Relaxed structures: Mn5Al8

In Mn5Al8, one Mn atom in 10 (next to 6 Al and 6 Mn) was replaced by Si or Pd. All runs used one cell of 26 atoms, in which the atoms and the lattice relaxed.

Mn5Al8 (R3m), spin-polarized, relaxed in HSE12s (doubtful):
{"group": "R3m", "cell": {"a": 13.438, "c": 8.462}, "sites": [["Al", "3a", 0, 0, 0.4751], ["Al", "9b", 0.0748, 0.1496, 0.7308], ["Al", "9b", 0.1023, 0.5512, 0.0738], ["Al", "9b", 0.2153, 0.4305, 0.2317], ["Al", "18c", 0.0061, 0.3595, 0.4555], ["Mn", "3a", 0, 0, 0.9844], ["Mn", "9b", 0.0928, 0.5464, 0.6943], ["Mn", "9b", 0.169, 0.0845, 0.2383], ["Mn", "9b", 0.2135, 0.4269, 0.5884]]}

Si substituting for Mn (next to 6 Al and 6 Mn) in Mn5Al8 (R3m), 1 in 10, spin-polarized, relaxed in r2SCAN:
26
Lattice="0.0401 -0.0232 -7.6948 -6.5061 -3.6901 -2.544 -0.0574 7.4795 -2.544" pbc="T T T"
Al -4.177 2.412 -9.847
Al -6.5 3.753 -9.058
Al -4.21 -0.475 -8.888
Al -1.693 3.883 -8.888
Mn -5.099 -2.916 -8.522
Mn -0.024 5.874 -8.522
Mn -2.324 1.341 -8.31
Mn -2.215 -1.27 -7.379
Mn -0.008 2.553 -7.379
Al -6.452 -1.069 -7.265
Al -2.3 6.122 -7.265
Al -4.781 2.76 -7.245
Al -3.851 0.444 -6.278
Al -2.31 3.113 -6.278
Si -1.097 0.633 -6.225
Al -4.216 -2.343 -6.112
Al -0.079 4.823 -6.112
Mn -6.515 3.761 -5.59
Mn -4.362 2.518 -4.777
Al -4.921 0.217 -3.798
Al -2.329 1.345 -3.8
Al -2.648 4.153 -3.798
Mn -4.189 -2.34 -3.256
Mn -0.068 4.798 -3.256
Al -1.739 -0.856 -2.14
Al -0.128 1.934 -2.14

Si substituting for Mn (next to 6 Al and 6 Mn) in Mn5Al8 (R3m), 1 in 10, spin-polarized, relaxed in PBEsol (doubtful):
26
Lattice="0.0524 -0.0303 -7.6091 -6.2745 -3.5431 -2.5078 -0.0688 7.2054 -2.5078" pbc="T T T"
Mn -6.269 2.12 -10.946
Mn -4.97 4.369 -10.946
Al -4.04 2.332 -9.676
Al -6.299 3.637 -9.072
Al -3.912 -0.576 -8.959
Al -1.457 3.676 -8.959
Al -6.284 1.08 -8.572
Al -4.077 4.902 -8.572
Mn -2.164 1.25 -8.335
Mn -2.121 -1.2 -7.204
Mn -0.021 2.437 -7.204
Al -6.207 -0.961 -7.114
Al -2.271 5.856 -7.114
Al -4.908 2.834 -7.006
Al -3.82 0.553 -6.384
Al -2.389 3.032 -6.384
Si -1.196 0.69 -6.101
Mn -6.234 3.599 -5.116
Mn -4.213 2.432 -4.668
Al -4.849 0.14 -3.881
Al -2.546 4.129 -3.881
Al -2.282 1.317 -3.555
Mn -4.107 -2.316 -3.304
Mn -0.048 4.715 -3.304
Al -1.398 -0.769 -1.956
Al -0.033 1.595 -1.956

Si substituting for Mn (next to 6 Al and 6 Mn) in Mn5Al8 (R3m), 1 in 10, spin-polarized, relaxed in HSE06:
26
Lattice="0.0549 -0.0317 -7.8497 -6.6916 -3.7863 -2.5874 -0.0668 7.6882 -2.5874" pbc="T T T"
Al -4.26 2.46 -10.037
Al -6.689 3.862 -9.158
Al -4.357 -0.433 -9.068
Al -1.803 3.99 -9.068
Mn -5.233 -3.009 -8.684
Mn -0.011 6.037 -8.684
Mn -2.394 1.382 -8.454
Mn -2.275 -1.324 -7.572
Mn 0.009 2.632 -7.572
Al -6.595 -1.098 -7.409
Al -4.882 2.819 -7.39
Al -2.347 6.26 -7.409
Al -3.952 0.416 -6.374
Al -2.336 3.214 -6.374
Si -1.141 0.659 -6.288
Al -4.35 -2.412 -6.191
Al -0.086 4.973 -6.191
Mn -6.729 3.885 -5.663
Mn -4.475 2.584 -4.881
Al -5.012 0.258 -3.854
Al -2.354 1.359 -3.945
Al -2.729 4.211 -3.854
Mn -4.296 -2.385 -3.304
Mn -0.083 4.913 -3.304
Al -1.853 -0.903 -2.241
Al -0.145 2.056 -2.241

Si substituting for Mn (next to 6 Al and 6 Mn) in Mn5Al8 (R3m), 1 in 10, spin-polarized, relaxed in HSE12s (doubtful):
26
Lattice="0.0606 -0.035 -8.1426 -6.7681 -3.8049 -2.6814 -0.0889 7.7638 -2.6814" pbc="T T T"
Mn -6.774 2.168 -11.623
Mn -5.265 4.782 -11.623
Al -4.257 2.458 -10.436
Al -4.466 -0.229 -9.448
Al -6.784 3.917 -9.448
Al -2.035 3.982 -9.448
Mn -2.394 1.382 -8.737
Mn -2.382 -1.389 -7.897
Mn 0.012 2.757 -7.897
Al -6.692 -1.09 -7.677
Al -4.926 2.844 -7.703
Al -2.402 6.34 -7.677
Al -4.045 0.416 -6.677
Al -2.383 3.296 -6.677
Si -1.173 0.677 -6.409
Al -4.481 -2.378 -6.282
Al -0.181 5.07 -6.282
Mn -6.852 3.956 -5.89
Mn -4.539 2.62 -5.082
Al -4.899 0.176 -4.084
Al -2.339 1.35 -4.137
Al -2.602 4.154 -4.084
Mn -4.295 -2.421 -3.376
Mn -0.051 4.93 -3.376
Al -1.943 -0.891 -2.353
Al -0.2 2.128 -2.353

Pd substituting for Mn (next to 6 Al and 6 Mn) in Mn5Al8 (R3m), 1 in 10, spin-polarized, relaxed in r2SCAN:
26
Lattice="-0.0111 0.0064 -7.8922 -6.4655 -3.7314 -2.6368 -0.0012 7.465 -2.6368" pbc="T T T"
Mn -6.458 1.929 -11.352
Mn -4.9 4.628 -11.352
Mn -6.448 -1.035 -10.291
Mn -2.328 6.101 -10.291
Al -4.199 2.424 -10.074
Al -6.453 3.726 -9.52
Al -4.118 -0.406 -9.379
Al -1.708 3.769 -9.379
Mn -2.338 1.35 -8.673
Al -6.454 -1.09 -7.473
Al -2.284 6.134 -7.473
Al -5.007 2.891 -7.342
Al -3.994 0.409 -6.748
Al -2.351 3.255 -6.748
Al -4.229 -2.375 -6.204
Al -0.058 4.85 -6.204
Pd -1.547 0.893 -5.984
Mn -4.194 2.421 -4.967
Al -4.782 0.029 -4.138
Al -2.416 4.127 -4.138
Al -2.292 1.323 -3.541
Mn -4.171 -2.405 -3.358
Mn -0.003 4.815 -3.358
Al -1.456 -0.818 -2.085
Al -0.02 1.67 -2.085
Mn -0.007 0.004 -0.072

Pd substituting for Mn (next to 6 Al and 6 Mn) in Mn5Al8 (R3m), 1 in 10, spin-polarized, relaxed in PBEsol (doubtful):
26
Lattice="0.0068 -0.0039 -7.6658 -6.2767 -3.6267 -2.5516 0.0024 7.2491 -2.5516" pbc="T T T"
Mn -6.259 3.614 -12.742
Mn -6.234 2.051 -11.106
Mn -4.893 4.373 -11.106
Mn -6.236 -1.16 -9.881
Mn -2.113 5.981 -9.881
Al -4.044 2.335 -9.747
Al -6.254 3.611 -9.23
Al -3.899 -0.603 -9.102
Al -1.428 3.678 -9.102
Al -6.252 1.036 -8.686
Al -4.023 4.897 -8.686
Mn -2.153 1.243 -8.456
Al -6.237 -1.016 -7.214
Al -2.239 5.909 -7.214
Al -4.922 2.842 -7.051
Al -3.881 0.491 -6.586
Al -2.366 3.116 -6.586
Mn -6.271 1.119 -5.896
Mn -4.105 4.872 -5.896
Pd -1.549 0.894 -5.799
Mn -4.125 2.382 -4.722
Al -6.254 -2.07 -4.518
Al -1.335 6.451 -4.518
Al -4.799 0.056 -3.991
Al -2.448 4.128 -3.991
Al -2.246 1.297 -3.41

Pd substituting for Mn (next to 6 Al and 6 Mn) in Mn5Al8 (R3m), 1 in 10, spin-polarized, relaxed in r2SCAN+rVV10:
26
Lattice="-0.0105 0.0061 -7.8727 -6.4469 -3.719 -2.63 -0.0027 7.4427 -2.63" pbc="T T T"
Mn -6.44 1.921 -11.325
Mn -4.884 4.617 -11.325
Mn -6.429 -1.031 -10.261
Mn -2.322 6.083 -10.261
Al -4.187 2.417 -10.048
Al -6.434 3.715 -9.501
Al -4.103 -0.406 -9.356
Al -1.7 3.757 -9.356
Mn -2.326 1.343 -8.658
Al -6.433 -1.085 -7.453
Al -2.276 6.114 -7.453
Al -4.999 2.886 -7.32
Al -3.982 0.415 -6.735
Al -2.35 3.241 -6.735
Al -4.216 -2.367 -6.187
Al -0.058 4.835 -6.187
Pd -1.543 0.891 -5.972
Mn -4.183 2.415 -4.951
Al -4.772 0.03 -4.128
Al -2.413 4.118 -4.128
Al -2.286 1.32 -3.533
Mn -4.16 -2.396 -3.349
Mn -0.005 4.801 -3.349
Al -1.45 -0.814 -2.077
Al -0.02 1.663 -2.077
Mn -0.01 0.006 -0.07

Pd substituting for Mn (next to 6 Al and 6 Mn) in Mn5Al8 (R3m), 1 in 10, spin-polarized, relaxed in HSE06:
26
Lattice="0.0622 -0.0359 -8.1838 -6.5903 -3.7646 -2.694 -0.0349 7.5896 -2.694" pbc="T T T"
Mn -6.551 2.005 -11.71
Mn -5.012 4.671 -11.71
Mn -6.533 -1.046 -10.672
Mn -2.361 6.18 -10.672
Al -4.176 2.411 -10.453
Al -6.564 3.789 -9.718
Al -4.254 -0.332 -9.602
Al -1.84 3.85 -9.602
Mn -2.327 1.343 -8.851
Al -5.035 2.907 -7.609
Al -3.978 0.395 -6.841
Al -2.331 3.247 -6.841
Al -4.321 -2.392 -6.37
Al -0.089 4.938 -6.37
Pd -1.389 0.802 -6.272
Mn -6.594 1.056 -6.078
Mn -4.212 5.182 -6.078
Mn -6.609 3.815 -5.611
Mn -4.309 2.488 -5.136
Al -2.288 -1.336 -5.017
Al 0.013 2.649 -5.017
Al -4.777 0.068 -4.19
Al -2.448 4.103 -4.19
Al -2.291 1.323 -3.838
Al -1.591 -0.837 -2.242
Al -0.07 1.797 -2.242

Pd substituting for Mn (next to 6 Al and 6 Mn) in Mn5Al8 (R3m), 1 in 10, spin-polarized, relaxed in HSE12s (doubtful):
26
Lattice="0.1014 -0.0585 -8.1377 -6.7754 -3.7765 -2.657 -0.1171 7.756 -2.657" pbc="T T T"
Mn -6.767 2.109 -11.588
Mn -5.21 4.806 -11.588
Mn -6.727 -1.03 -10.571
Mn -2.471 6.341 -10.571
Al -4.23 2.442 -10.439
Al -6.814 3.934 -9.399
Al -4.525 -0.16 -9.308
Al -2.124 3.998 -9.308
Mn -2.317 1.338 -8.829
Al -4.889 2.822 -7.73
Al -3.839 0.502 -6.593
Al -2.354 3.074 -6.593
Pd -1.209 0.698 -6.266
Al -4.537 -2.248 -6.238
Al -0.322 5.053 -6.238
Mn -6.723 1.087 -6.061
Mn -4.303 5.279 -6.061
Mn -6.855 3.958 -5.931
Mn -4.577 2.643 -5.06
Al -2.288 -1.325 -5.03
Al 0.003 2.644 -5.03
Al -4.889 0.133 -4.06
Al -2.56 4.168 -4.06
Al -2.363 1.364 -4.022
Al -2.031 -0.886 -2.358
Al -0.248 2.201 -2.358
